Relaxed structures: In4GeO8

In In4GeO8, every In atom was replaced by Al, Sc or Ga. Each began in the structure of In4GeO8, and the atoms and the lattice relaxed within its symmetry.

In4GeO8 (C2/m), unstable to distortion according to a learned potential, relaxed in PBE (VASP):
{"group": "C2/m", "cell": {"a": 13.387, "b": 3.302, "c": 10.303, "beta": 126.55}, "sites": [["Ge", "2a", 0, 0, 0], ["In", "4i", 0.0421, 0.5, 0.7346], ["In", "4i", 0.2447, 0, 0.643], ["O", "4i", 0.0681, 0.5, 0.9541], ["O", "4i", 0.121, 0, 0.7102], ["O", "4i", 0.1359, 0, 0.2132], ["O", "4i", 0.1473, 0.5, 0.4673]]}
